Relaxed structures: GaP

The amount of Bi in GaP was varied, by putting it in place of one P atom in cells of 54, 32 and 16 atoms. In each cell the atoms and the lattice relaxed.

GaP (F-43m), relaxed in HSE06 (our DFT code):
{"group": "F-43m", "cell": {"a": 5.465}, "sites": [["Ga", "4a", 0, 0, 0], ["P", "4c", 0.25, 0.25, 0.25]]}

GaP (F-43m), relaxed in SOGGA11 (VASP):
{"group": "F-43m", "cell": {"a": 5.457}, "sites": [["Ga", "4a", 0, 0, 0], ["P", "4c", 0.25, 0.25, 0.25]]}

GaP (F-43m), relaxed in SCAN (VASP):
{"group": "F-43m", "cell": {"a": 5.451}, "sites": [["Ga", "4a", 0, 0, 0], ["P", "4c", 0.25, 0.25, 0.25]]}

GaP (F-43m), relaxed in HISS+SOC (our DFT code):
{"group": "F-43m", "cell": {"a": 5.429}, "sites": [["Ga", "4a", 0, 0, 0], ["P", "4c", 0.25, 0.25, 0.25]]}

Bi substituting for P in GaP (F-43m), 3.7% Bi, relaxed in HSE06 (our DFT code):
{"group": "F-43m", "cell": {"a": 16.489}, "sites": [["Bi", "4d", 0.25, 0.25, 0.75], ["Ga", "4a", 0, 0, 0], ["Ga", "16e", 0.1592, 0.1592, 0.6592], ["Ga", "16e", 0.1665, 0.1665, 0.3335], ["Ga", "24f", 0, 0, 0.3331], ["Ga", "48h", 0.0003, 0.1669, 0.1669], ["P", "16e", 0.0832, 0.0832, 0.4168], ["P", "16e", 0.0834, 0.0834, 0.0834], ["P", "24g", 0.0836, 0.25, 0.25], ["P", "48h", 0.0817, 0.0817, 0.7502]]}

Bi substituting for P in GaP (F-43m), 3.7% Bi, relaxed in PBEsol (our DFT code):
{"group": "F-43m", "cell": {"a": 16.411}, "sites": [["Bi", "4d", 0.25, 0.25, 0.75], ["Ga", "4a", 0, 0, 0], ["Ga", "16e", 0.1589, 0.1589, 0.6589], ["Ga", "16e", 0.1664, 0.1664, 0.3336], ["Ga", "24f", 0, 0, 0.3331], ["Ga", "48h", 0.0003, 0.1669, 0.1669], ["P", "16e", 0.0832, 0.0832, 0.4168], ["P", "16e", 0.0834, 0.0834, 0.0834], ["P", "24g", 0.0836, 0.25, 0.25], ["P", "48h", 0.0817, 0.0817, 0.7502]]}

Bi substituting for P in GaP (F-43m), 3.7% Bi, relaxed in r2SCAN (our DFT code):
{"group": "F-43m", "cell": {"a": 16.45}, "sites": [["Bi", "4d", 0.25, 0.25, 0.75], ["Ga", "4a", 0, 0, 0], ["Ga", "16e", 0.1591, 0.1591, 0.6591], ["Ga", "16e", 0.1665, 0.1665, 0.3335], ["Ga", "24f", 0, 0, 0.3331], ["Ga", "48h", 0.0003, 0.1669, 0.1669], ["P", "16e", 0.0832, 0.0832, 0.4168], ["P", "16e", 0.0834, 0.0834, 0.0834], ["P", "24g", 0.0836, 0.25, 0.25], ["P", "48h", 0.0817, 0.0817, 0.7501]]}

Bi substituting for P in GaP (F-43m), 3.7% Bi, relaxed in SOGGA11 (VASP):
{"group": "F-43m", "cell": {"a": 16.464}, "sites": [["Bi", "4d", 0.25, 0.25, 0.75], ["Ga", "4a", 0, 0, 0], ["Ga", "16e", 0.1585, 0.1585, 0.6585], ["Ga", "16e", 0.1663, 0.1663, 0.3337], ["Ga", "24f", 0, 0, 0.3329], ["Ga", "48h", 0.0003, 0.1669, 0.1669], ["P", "16e", 0.0831, 0.0831, 0.4169], ["P", "16e", 0.0834, 0.0834, 0.0834], ["P", "24g", 0.0837, 0.25, 0.25], ["P", "48h", 0.0816, 0.0816, 0.7506]]}

Bi substituting for P in GaP (F-43m), 3.7% Bi, relaxed in HISS+SOC (our DFT code):
{"group": "F-43m", "cell": {"a": 16.375}, "sites": [["Bi", "4d", 0.25, 0.25, 0.75], ["Ga", "4a", 0, 0, 0], ["Ga", "16e", 0.1592, 0.1592, 0.6592], ["Ga", "16e", 0.1665, 0.1665, 0.3335], ["Ga", "24f", 0, 0, 0.3331], ["Ga", "48h", 0.0002, 0.1669, 0.1669], ["P", "16e", 0.0832, 0.0832, 0.4168], ["P", "16e", 0.0834, 0.0834, 0.0834], ["P", "24g", 0.0836, 0.25, 0.25], ["P", "48h", 0.0817, 0.0817, 0.7501]]}

Bi substituting for P in GaP (F-43m), 3.7% Bi, relaxed in LDA (CP2K):
{"group": "F-43m", "cell": {"a": 16.299}, "sites": [["Bi", "4d", 0.25, 0.25, 0.75], ["Ga", "4a", 0, 0, 0], ["Ga", "16e", 0.1592, 0.1592, 0.6592], ["Ga", "16e", 0.1664, 0.1664, 0.3336], ["Ga", "24f", 0, 0, 0.3331], ["Ga", "48h", 0.0002, 0.1669, 0.1669], ["P", "16e", 0.0832, 0.0832, 0.4168], ["P", "16e", 0.0834, 0.0834, 0.0834], ["P", "24g", 0.0836, 0.25, 0.25], ["P", "48h", 0.0817, 0.0817, 0.7502]]}

Bi substituting for P in GaP (F-43m), 6.25% Bi, relaxed in HSE06 (our DFT code):
{"group": "I-43m", "cell": {"a": 11.031}, "sites": [["Bi", "2a", 0, 0, 0], ["Ga", "8c", 0.1371, 0.1371, 0.1371], ["Ga", "24g", 0.1231, 0.1231, 0.6247], ["P", "6b", 0, 0, 0.5], ["P", "24g", 0.0002, 0.2534, 0.2534]]}

Bi substituting for P in GaP (F-43m), 6.25% Bi, relaxed in PBEsol (our DFT code):
{"group": "I-43m", "cell": {"a": 10.979}, "sites": [["Bi", "2a", 0, 0, 0], ["Ga", "8c", 0.1376, 0.1376, 0.1376], ["Ga", "24g", 0.123, 0.123, 0.6247], ["P", "6b", 0, 0, 0.5], ["P", "24g", 0.0001, 0.2535, 0.2535]]}

Bi substituting for P in GaP (F-43m), 6.25% Bi, relaxed in r2SCAN (our DFT code):
{"group": "I-43m", "cell": {"a": 11.006}, "sites": [["Bi", "2a", 0, 0, 0], ["Ga", "8c", 0.1373, 0.1373, 0.1373], ["Ga", "24g", 0.1231, 0.1231, 0.6246], ["P", "6b", 0, 0, 0.5], ["P", "24g", 0.0003, 0.2534, 0.2534]]}

Bi substituting for P in GaP (F-43m), 6.25% Bi, relaxed in SOGGA11 (VASP):
{"group": "I-43m", "cell": {"a": 11.021}, "sites": [["Bi", "2a", 0, 0, 0], ["Ga", "8c", 0.1383, 0.1383, 0.1383], ["Ga", "24g", 0.1226, 0.1226, 0.625], ["P", "6b", 0, 0, 0.5], ["P", "24g", 0.0001, 0.254, 0.746]]}

Bi substituting for P in GaP (F-43m), 6.25% Bi, relaxed in HISS+SOC (our DFT code):
{"group": "I-43m", "cell": {"a": 10.956}, "sites": [["Bi", "2a", 0, 0, 0], ["Ga", "8c", 0.137, 0.137, 0.137], ["Ga", "24g", 0.1231, 0.1231, 0.6247], ["P", "6b", 0, 0, 0.5], ["P", "24g", 0.0003, 0.2533, 0.2533]]}

Bi substituting for P in GaP (F-43m), 6.25% Bi, relaxed in LDA (CP2K):
{"group": "I-43m", "cell": {"a": 10.903}, "sites": [["Bi", "2a", 0, 0, 0], ["Ga", "8c", 0.1371, 0.1371, 0.1371], ["Ga", "24g", 0.1231, 0.1231, 0.6247], ["P", "6b", 0, 0, 0.5], ["P", "24g", 0.0002, 0.2534, 0.2534]]}

Bi substituting for P in GaP (F-43m), 12.5% Bi, relaxed in HSE06 (our DFT code):
{"group": "F-43m", "cell": {"a": 11.148}, "sites": [["Bi", "4d", 0.25, 0.25, 0.75], ["Ga", "16e", 0.1166, 0.1166, 0.6166], ["Ga", "16e", 0.1256, 0.1256, 0.1256], ["P", "4c", 0.25, 0.25, 0.25], ["P", "24f", 0, 0, 0.2501]]}

Bi substituting for P in GaP (F-43m), 12.5% Bi, relaxed in PBEsol (our DFT code):
{"group": "F-43m", "cell": {"a": 11.098}, "sites": [["Bi", "4d", 0.25, 0.25, 0.75], ["Ga", "16e", 0.1163, 0.1163, 0.6163], ["Ga", "16e", 0.1256, 0.1256, 0.1256], ["P", "4c", 0.25, 0.25, 0.25], ["P", "24f", 0, 0, 0.25]]}

Bi substituting for P in GaP (F-43m), 12.5% Bi, relaxed in r2SCAN (our DFT code):
{"group": "F-43m", "cell": {"a": 11.126}, "sites": [["Bi", "4d", 0.25, 0.25, 0.75], ["Ga", "16e", 0.1165, 0.1165, 0.6165], ["Ga", "16e", 0.1256, 0.1256, 0.1256], ["P", "4c", 0.25, 0.25, 0.25], ["P", "24f", 0, 0, 0.2502]]}

Bi substituting for P in GaP (F-43m), 12.5% Bi, relaxed in SOGGA11 (VASP):
{"group": "F-43m", "cell": {"a": 11.141}, "sites": [["Bi", "4d", 0.25, 0.25, 0.75], ["Ga", "16e", 0.1159, 0.1159, 0.6159], ["Ga", "16e", 0.1256, 0.1256, 0.1256], ["P", "4c", 0.25, 0.25, 0.25], ["P", "24f", 0, 0, 0.2493]]}

Bi substituting for P in GaP (F-43m), 12.5% Bi, relaxed in SCAN (VASP):
{"group": "F-43m", "cell": {"a": 11.115}, "sites": [["Bi", "4d", 0.25, 0.25, 0.75], ["Ga", "16e", 0.1169, 0.1169, 0.6169], ["Ga", "16e", 0.1256, 0.1256, 0.1256], ["P", "4c", 0.25, 0.25, 0.25], ["P", "24f", 0, 0, 0.2503]]}

Bi substituting for P in GaP (F-43m), 12.5% Bi, relaxed in HISS+SOC (our DFT code):
{"group": "F-43m", "cell": {"a": 11.068}, "sites": [["Bi", "4d", 0.25, 0.25, 0.75], ["Ga", "16e", 0.1167, 0.1167, 0.6167], ["Ga", "16e", 0.1256, 0.1256, 0.1256], ["P", "4c", 0.25, 0.25, 0.25], ["P", "24f", 0, 0, 0.2501]]}

Bi substituting for P in GaP (F-43m), 12.5% Bi, relaxed in LDA (CP2K):
{"group": "F-43m", "cell": {"a": 11.017}, "sites": [["Bi", "4d", 0.25, 0.25, 0.75], ["Ga", "16e", 0.1166, 0.1166, 0.6166], ["Ga", "16e", 0.1256, 0.1256, 0.1256], ["P", "4c", 0.25, 0.25, 0.25], ["P", "24f", 0, 0, 0.25]]}
